Relaxed structures: AgSbS2

Films of AgSbS2 with (100) faces were cut to different thicknesses. Each has the bulk's composition, and bare surfaces. Indices refer to the conventional cell of the ordered crystal (Pma2). On the tetragonal axes of the simpler crystal in which S and Sb aren't told apart, (100) is of the type {110}. The in-plane lattice was held at the bulk's, and all atoms relaxed.

AgSbS2 (P4mm), relaxed in PBEsol (VASP):
{"group": "P4mm", "cell": {"a": 3.834, "c": 5.74}, "sites": [["Ag", "1b", 0.5, 0.5, 0.712], ["S", "1a", 0, 0, 0.7987], ["S", "1b", 0.5, 0.5, 0.2717], ["Sb", "1a", 0, 0, 0.2176]]}

AgSbS2 (P4mm), relaxed in rMS-RPBEl (VASP):
{"group": "P4mm", "cell": {"a": 3.889, "c": 5.985}, "sites": [["Ag", "1b", 0.5, 0.5, 0.7056], ["S", "1a", 0, 0, 0.8095], ["S", "1b", 0.5, 0.5, 0.2748], ["Sb", "1a", 0, 0, 0.2101]]}

The (100) surface of AgSbS2 (P4mm), 5.5 Å film, relaxed in r2SCAN (VASP):
8
Lattice="5.4846 0 0 0 5.8957 0 0 0 15.7444" pbc="T T F"
S 4.033 4.806 6.298
Sb 4.005 1.278 6.467
S 1.377 1.573 6.783
Ag 1.199 4.135 6.952
Ag 4.286 4.135 8.792
S 4.108 1.573 8.961
Sb 1.479 1.278 9.277
S 1.451 4.806 9.447

The (100) surface of AgSbS2 (P4mm), 5.5 Å film, relaxed in PBEsol (VASP):
8
Lattice="5.4225 0 0 0 5.7403 0 0 0 15.7444" pbc="T T F"
S 4.01 4.646 6.322
Sb 4.029 1.289 6.52
S 1.356 1.525 6.713
Ag 1.17 4.02 6.959
Ag 4.253 4.02 8.786
S 4.067 1.525 9.031
Sb 1.394 1.289 9.225
S 1.413 4.646 9.422

The (100) surface of AgSbS2 (P4mm), 5.5 Å film, relaxed in rMS-RPBEl (VASP) (doubtful):
8
Lattice="5.5009 0 0 0 5.9846 0 0 0 15.7444" pbc="T T F"
S 4.136 4.937 6.229
Sb 4.141 1.321 6.494
S 1.375 1.607 6.745
Ag 1.375 4.104 7.143
Ag 4.126 4.104 8.601
S 4.126 1.607 9
Sb 1.36 1.321 9.251
S 1.365 4.937 9.515

The (100) surface of AgSbS2 (P4mm), 8.2 Å film, relaxed in r2SCAN (VASP):
12
Lattice="5.4846 0 0 0 5.8957 0 0 0 18.4888" pbc="T T F"
Sb 4.03 1.207 6.525
S 1.614 1.582 6.545
S 4.088 4.74 6.569
Ag 1.096 4.062 6.8
Sb 1.471 1.374 9.244
S 4.163 1.67 9.244
Ag 4.138 4.279 9.244
S 1.503 4.868 9.244
Ag 1.096 4.062 11.689
S 1.614 1.582 11.944
S 4.088 4.74 11.92
Sb 4.03 1.207 11.964

The (100) surface of AgSbS2 (P4mm), 8.2 Å film, relaxed in PBEsol (VASP):
12
Lattice="5.4225 0 0 0 5.7403 0 0 0 18.4888" pbc="T T F"
Sb 4.018 1.213 6.541
S 1.551 1.535 6.546
S 4.037 4.576 6.636
Ag 1.044 3.943 6.866
Sb 1.452 1.392 9.244
S 4.146 1.628 9.244
Ag 4.12 4.186 9.244
S 1.538 4.702 9.244
Ag 1.044 3.943 11.623
Sb 4.018 1.213 11.947
S 1.551 1.535 11.943
S 4.037 4.576 11.853

The (100) surface of AgSbS2 (P4mm), 8.2 Å film, relaxed in rMS-RPBEl (VASP):
12
Lattice="5.5009 0 0 0 5.9846 0 0 0 18.4888" pbc="T T F"
Sb 4.077 1.243 6.526
S 1.632 1.641 6.533
S 4.094 4.854 6.528
Ag 0.94 4.036 6.904
Sb 1.518 1.382 9.244
S 4.206 1.711 9.244
Ag 4.204 4.323 9.244
S 1.614 4.942 9.244
Ag 0.94 4.036 11.585
Sb 4.077 1.243 11.962
S 1.632 1.641 11.955
S 4.094 4.854 11.961

The (100) surface of AgSbS2 (P4mm), 11.0 Å film, relaxed in r2SCAN (VASP):
16
Lattice="5.4846 0 0 0 5.8957 0 0 0 21.2331" pbc="T T F"
Sb 4.203 1.185 6.347
S 4.149 4.714 6.438
S 1.706 1.565 6.637
Ag 1.128 4.066 6.881
S 4.465 1.667 8.838
Sb 1.486 1.308 9.137
Ag 4.105 4.264 9.159
S 1.455 4.815 9.365
S 4.03 4.815 11.868
Sb 3.998 1.308 12.096
Ag 1.38 4.264 12.075
S 1.02 1.667 12.395
Ag 4.357 4.066 14.352
S 3.778 1.565 14.596
S 1.336 4.714 14.795
Sb 1.281 1.185 14.886

The (100) surface of AgSbS2 (P4mm), 11.0 Å film, relaxed in PBEsol (VASP):
16
Lattice="5.4225 0 0 0 5.7403 0 0 0 21.2331" pbc="T T F"
Sb 4.062 1.21 6.462
S 3.96 4.571 6.527
S 1.516 1.536 6.649
Ag 0.907 3.938 7.056
S 4.252 1.588 9.001
Sb 1.421 1.327 9.188
Ag 4.033 4.131 9.162
S 1.431 4.661 9.447
S 3.991 4.661 11.787
Sb 4.001 1.327 12.045
Ag 1.389 4.131 12.071
S 1.17 1.588 12.232
Ag 4.515 3.938 14.177
S 3.907 1.536 14.584
S 1.463 4.571 14.707
Sb 1.36 1.21 14.771
